Relaxed structures: LaRu3Si2

A uniaxial stress strained LaRu3Si2 along [0001]. Positive strain is tensile. Indices refer to the conventional cell of the ordered crystal (P6/mmm). The atoms and the rest of the lattice relaxed, so that the only stress is the imposed one.

LaRu3Si2 (P6/mmm), -3% uniaxial strain along [0001], relaxed in PBE:
{"group": "P6/mmm", "cell": {"a": 5.777, "c": 3.501}, "sites": [["La", "1a", 0, 0, 0], ["Ru", "3g", 0, 0.5, 0.5], ["Si", "2c", "1/3", "2/3", 0]]}

LaRu3Si2 (P6/mmm), -1.5% uniaxial strain along [0001], relaxed in PBE:
{"group": "P6/mmm", "cell": {"a": 5.731, "c": 3.555}, "sites": [["La", "1a", 0, 0, 0], ["Ru", "3g", 0, 0.5, 0.5], ["Si", "2c", "1/3", "2/3", 0]]}

LaRu3Si2 (P6/mmm), +1.5% uniaxial strain along [0001], relaxed in PBE:
{"group": "P6/mmm", "cell": {"a": 5.656, "c": 3.664}, "sites": [["La", "1a", 0, 0, 0], ["Ru", "3g", 0, 0.5, 0.5], ["Si", "2c", "1/3", "2/3", 0]]}

LaRu3Si2 (P6/mmm), +3% uniaxial strain along [0001], relaxed in PBE:
{"group": "P6/mmm", "cell": {"a": 5.627, "c": 3.718}, "sites": [["La", "1a", 0, 0, 0], ["Ru", "3g", 0, 0.5, 0.5], ["Si", "2c", "1/3", "2/3", 0]]}

LaRu3Si2 (P6/mmm), +3% uniaxial strain along [0001], other dimensions held, relaxed in PBE:
{"group": "P6/mmm", "cell": {"a": 5.689, "c": 3.718}, "sites": [["La", "1a", 0, 0, 0], ["Ru", "3g", 0, 0.5, 0.5], ["Si", "2c", "1/3", "2/3", 0]]}
